Computed properties of La3Cu2Sn4 (C2/m)

This crystal was built from La3Au2Si4 (C2/m) by replacing Si by Sn, then replacing Au by Cu.

Method
We optimised the atoms and lattice with plane-wave r2SCAN, keeping the symmetry. For comparison we relaxed it with the hybrid HSE06 and PBEsol.

Computing times, on virtual CPUs of a shared AMD EPYC server
Method | k-points | One run
r2SCAN | 8×8×4 | 2.3 min on 1 CPU
PBEsol | 8×8×4 | 87 s on 1 CPU
r2SCAN+rVV10 | 8×8×4 | 46 s on 2 CPUs
HSE06 | 8×8×4 | 2.1 min on 12 CPUs
HSEsol+SOC | 8×8×4 | 6.7 min on 16 CPUs
One run is the wall time to compute the 9-atom cell from scratch, at fixed geometry with those k-points, plus any analysis of its bands, orbitals and charges, which differs between methods.

HSE06 tends to make a metal's bands too wide and its moments too large, so a GGA is often nearer to measurement. The density of states is a broadened average over interpolated bands, and can be 20% or more from the value at the Fermi level itself.

Properties
Property | Method and value
Formation energy (eV/atom) | r2SCAN gives −0.718, HSE06 gives −0.757, PBEsol gives −0.661
Volume per atom (Å³) | r2SCAN gives 26.74, HSE06 gives 26.57, PBEsol gives 25.62
Bulk modulus (GPa) | r2SCAN gives 67, PBEsol gives 69
Density of states at E_F (states/eV per atom) | r2SCAN gives 0.43, HSE06 gives 0.31, PBEsol gives 0.43
Shear modulus (GPa) | r2SCAN gives 40, PBEsol gives 41
Debye temperature from elasticity (K) | r2SCAN gives 265, PBEsol gives 265

It has no band gap in r2SCAN. It has none in HSE06 or HSEsol+SOC either. The machine-learned potential PET-OMAD-S has no result, as it relaxes the crystal to another structure.

Stability
At 0 K, PBEsol finds no imaginary vibration at the zone centre.

Structure
The crystal is monoclinic (C2/m). Its primitive cell in POSCAR format:
La3Cu2Sn4
1.0
5.9673 -2.2882 -0.1174
5.9673 2.2882 -0.1174
-1.6817 0 8.8465
Sn La Cu
4 3 2
Direct
0.0677 0.0677 0.3844
0.9323 0.9323 0.6156
0.2883 0.2883 0.9291
0.7117 0.7117 0.0709
0 0 0
0.342 0.342 0.3343
0.658 0.658 0.6657
0.3968 0.3968 0.7163
0.6032 0.6032 0.2837